Relaxed structures: NaO2F2

In NaO2F2, every O atom was replaced by S or Se. Each began in the structure of NaO2F2, and the atoms and the lattice relaxed within its symmetry.

NaO2F2 (C2/m), relaxed in r2SCAN (our DFT code) (doubtful: two programs disagree under PBEsol):
{"group": "C2/m", "cell": {"a": 5.743, "b": 3.555, "c": 6.206, "beta": 99.05}, "sites": [["F", "4i", 0.1927, 0.5, 0.1902], ["Na", "2a", 0, 0, 0], ["O", "4i", 0.1002, 0.5, 0.4969]]}

NaO2F2 (C2/m), relaxed in WC (GPAW):
{"group": "C2/m", "cell": {"a": 5.726, "b": 3.611, "c": 6.251, "beta": 96.85}, "sites": [["F", "4i", 0.1816, 0.5, 0.1865], ["Na", "2a", 0, 0, 0], ["O", "4i", 0.1004, 0.5, 0.4903]]}

NaO2F2 (C2/m), relaxed in vdW-DF3-opt2 (Quantum ESPRESSO):
{"group": "C2/m", "cell": {"a": 5.793, "b": 3.569, "c": 6.243, "beta": 98.99}, "sites": [["F", "4i", 0.1925, 0.5, 0.1904], ["Na", "2a", 0, 0, 0], ["O", "4i", 0.1004, 0.5, 0.4961]]}

NaO2F2 (C2/m), relaxed in r2SCAN+rVV10 (our DFT code):
{"group": "C2/m", "cell": {"a": 5.693, "b": 3.521, "c": 6.155, "beta": 100.57}, "sites": [["F", "4i", 0.1983, 0.5, 0.1926], ["Na", "2a", 0, 0, 0], ["O", "4i", 0.1016, 0.5, 0.5]]}

NaO2F2 (C2/m), relaxed in LDA (SIESTA):
{"group": "C2/m", "cell": {"a": 5.589, "b": 3.485, "c": 6.004, "beta": 100.94}, "sites": [["F", "4i", 0.1974, 0.5, 0.1919], ["Na", "2a", 0, 0, 0], ["O", "4i", 0.1057, 0.5, 0.4989]]}

NaS2F2 (C2/m), unstable to distortion according to a learned potential, relaxed in PBEsol (our DFT code):
{"group": "C2/m", "cell": {"a": 6.703, "b": 3.125, "c": 8.29, "beta": 109.53}, "sites": [["F", "4i", 0.1113, 0.5, 0.8501], ["Na", "2a", 0, 0, 0], ["S", "4i", 0.1132, 0.5, 0.6035]]}

NaS2F2 (C2/m), unstable to distortion according to a learned potential, relaxed in WC (GPAW):
{"group": "C2/m", "cell": {"a": 6.604, "b": 3.1, "c": 8.336, "beta": 110.16}, "sites": [["F", "4i", 0.1119, 0.5, 0.8489], ["Na", "2a", 0, 0, 0], ["S", "4i", 0.1155, 0.5, 0.6039]]}

NaS2F2 (C2/m), unstable to distortion according to a learned potential, relaxed in r2SCAN+rVV10 (our DFT code):
{"group": "C2/m", "cell": {"a": 6.53, "b": 3.122, "c": 8.422, "beta": 112.75}, "sites": [["F", "4i", 0.249, 0.5, 0.1496], ["Na", "2a", 0, 0, 0], ["S", "4i", 0.0057, 0, 0.3914]]}

NaS2F2 (C2/m), unstable to distortion according to a learned potential, relaxed in HSE06 (our DFT code):
{"group": "C2/m", "cell": {"a": 6.957, "b": 3.186, "c": 8.207, "beta": 108.51}, "sites": [["F", "4i", 0.103, 0.5, 0.8489], ["Na", "2a", 0, 0, 0], ["S", "4i", 0.107, 0.5, 0.6014]]}

NaS2F2 (C2/m), unstable to distortion according to a learned potential, relaxed in LDA (SIESTA):
{"group": "C2/m", "cell": {"a": 6.318, "b": 3.048, "c": 8.353, "beta": 111.71}, "sites": [["F", "4i", 0.2474, 0, 0.8507], ["Na", "2a", 0, 0, 0], ["S", "4i", 0.009, 0, 0.3897]]}

NaSe2F2 (C2/m), unstable to distortion according to a learned potential, relaxed in PBEsol (our DFT code):
{"group": "C2/m", "cell": {"a": 6.784, "b": 3.277, "c": 8.671, "beta": 108.24}, "sites": [["F", "4i", 0.1078, 0.5, 0.8608], ["Na", "2a", 0, 0, 0], ["Se", "4i", 0.1198, 0.5, 0.6173]]}

NaSe2F2 (C2/m), unstable to distortion according to a learned potential, relaxed in WC (GPAW):
{"group": "C2/m", "cell": {"a": 6.664, "b": 3.258, "c": 8.724, "beta": 108.94}, "sites": [["F", "4i", 0.1089, 0.5, 0.8597], ["Na", "2a", 0, 0, 0], ["Se", "4i", 0.1224, 0.5, 0.6181]]}

NaSe2F2 (C2/m), unstable to distortion according to a learned potential, relaxed in vdW-DF3-opt2 (Quantum ESPRESSO):
{"group": "C2/m", "cell": {"a": 6.687, "b": 3.308, "c": 8.865, "beta": 111.04}, "sites": [["F", "4i", 0.1, 0.5, 0.8607], ["Na", "2a", 0, 0, 0], ["Se", "4i", 0.1179, 0.5, 0.6219]]}

NaSe2F2 (C2/m), unstable to distortion according to a learned potential, relaxed in r2SCAN+rVV10 (our DFT code):
{"group": "C2/m", "cell": {"a": 6.647, "b": 3.284, "c": 8.805, "beta": 112.09}, "sites": [["F", "4i", 0.0963, 0.5, 0.8622], ["Na", "2a", 0, 0, 0], ["Se", "4i", 0.1179, 0.5, 0.6239]]}

NaSe2F2 (C2/m), unstable to distortion according to a learned potential, relaxed in HSE06 (our DFT code):
{"group": "C2/m", "cell": {"a": 7.11, "b": 3.329, "c": 8.644, "beta": 108.34}, "sites": [["F", "4i", 0.0924, 0.5, 0.8591], ["Na", "2a", 0, 0, 0], ["Se", "4i", 0.1091, 0.5, 0.6188]]}

NaSe2F2 (C2/m), unstable to distortion according to a learned potential, relaxed in LDA (SIESTA):
{"group": "C2/m", "cell": {"a": 6.387, "b": 3.242, "c": 8.796, "beta": 110.7}, "sites": [["F", "4i", 0.2356, 0.5, 0.1348], ["Na", "2a", 0, 0, 0], ["Se", "4i", 0.0058, 0, 0.6279]]}
